EuLiTeH (P4/nmm)

EuLiTeH was derived from EuCuTeF (P4/nmm) by replacing Cu by Li, then replacing F by H.

How was it computed?
Structure relaxed by PBEsol in our DFT code. Also run on that structure: the hybrid HSE06 (VASP). Relaxed separately: the machine-learned potential SevenNet-0.

Computing times, on virtual CPUs of a shared AMD EPYC server
Method | k-points | One run
PBEsol (our DFT code) | 6×6×3 | 32 s on 1 CPU
r2SCAN (our DFT code) | 6×6×3 | 36 s on 1 CPU
mBEEF (VASP) | 6×6×3 | not given
PBEsol0 (our DFT code) | 4×4×2 | 66 s on 2 CPUs
HSE06 (VASP) | 4×4×2 | not given
SevenNet-0 | n/a | under 1 s on 1 CPU
One run is the wall time to compute the 8-atom cell from scratch, at fixed geometry with those k-points, plus any analysis of its bands, orbitals and charges, which differs between methods.

Spin-orbit coupling is left out of the properties listed below, though the crystal holds Te. PBEsol: Without U the 4f levels lie too near the Fermi level. HSE06: An open 4f shell can settle in one of several states. Bulk EuLiTeH (EuLiTeH) was computed with parallel spins. At its relaxed geometry under PBEsol, the lower of two antiparallel starts ends within 15 meV per magnetic atom, so the true order is left open.

Where are the atoms?
The crystal is tetragonal, P4/nmm (No. 129, origin choice 1), with a = 4.234 Å, c = 8.642 Å. Its sites are H 2b (0, 0, 1/2); Li 2a (0, 0, 0); Te 2c (0, 1/2, 0.202); Eu 2c (1/2, 0, 0.372). Eu has 4 H at 2.39 Å.

What does the calculation predict?
Property | PBEsol | HSE06 | SevenNet-0
Band gap (eV) | 0.00 | 1.12 | n/a
Formation energy (eV/atom) | −1.082 | n/a | −1.091
Spin moment per atom (μB) | 1.75 | 1.75 | n/a
Volume per atom (Å³) | 19.37 | n/a | 20.47
Bulk modulus (GPa) | 39 | n/a | 37
Shear modulus (GPa) | 28 | n/a | 17

It has no band gap in PBEsol. The hybrid PBEsol0 in our DFT code disagrees on the band gap, giving 1.84 eV.

What is known of its stability?
At 0 K, PBEsol finds no imaginary vibration at the zone centre.